Monoclinic TaNbPSbS2 from first principles

This crystal was built from Ta2PSbS2 (Cm; itself made from TaS by substitution) by making a 2 + 2 superlattice of Ta and Nb (100) planes (on the ordered crystal's own axes).

Structure relaxed by PBE in the program VASP. Relaxed separately: the machine-learned potential PET-OMAD-S.

Computing times, on virtual CPUs of a shared server
Method | k-points | One run
PBE (VASP) | 10×4×4 | 3 min on 4 CPUs
PET-OMAD-S | n/a | under 1 s on 1 CPU
One run is the wall time to compute the 12-atom cell from scratch, at fixed geometry with those k-points, plus any analysis of its bands, orbitals and charges, which differs between methods.

The density of states is a broadened average over interpolated bands, and can be 20% or more from the value at the Fermi level itself. The formation energy's elemental references include orthorhombic P and the S8 molecule. A review of the runs doubts the density of states, as the average over energy may be far from the value at the Fermi level itself, and can even change the other way.

The crystal is monoclinic (Pm). Its primitive cell in POSCAR format:
TaNbPSbS2
1.0
0 -3.3159 0
-8.0625 0 -0.0097
1.1506 0 -8.7595
P S Sb Nb Ta
2 4 2 2 2
Direct
0 0.1514 0.8326
0.5 0.1505 0.332
0 0.4154 0.5832
0.5 0.4131 0.0855
0.5 0.8787 0.5821
0 0.8769 0.0807
0 0.6111 0.8388
0.5 0.61 0.3421
0.5 0.1881 0.6195
0 0.9256 0.376
0 0.186 0.1191
0.5 0.9267 0.8751

At 0 K, PET-OMAD-S finds no imaginary vibration in a supercell of 48 atoms.

Method | Formation energy (eV/atom) | Volume per atom (Å³) | Bulk modulus (GPa) | Density of states within 0.4 eV of E_F (states/eV per atom)
PBE | −0.630 | 19.52 | n/a | 0.39
PET-OMAD-S | −0.752 | 18.65 | 90 | n/a

It has no band gap in PBE, and the states at the Fermi level are mainly Nb d and Ta d.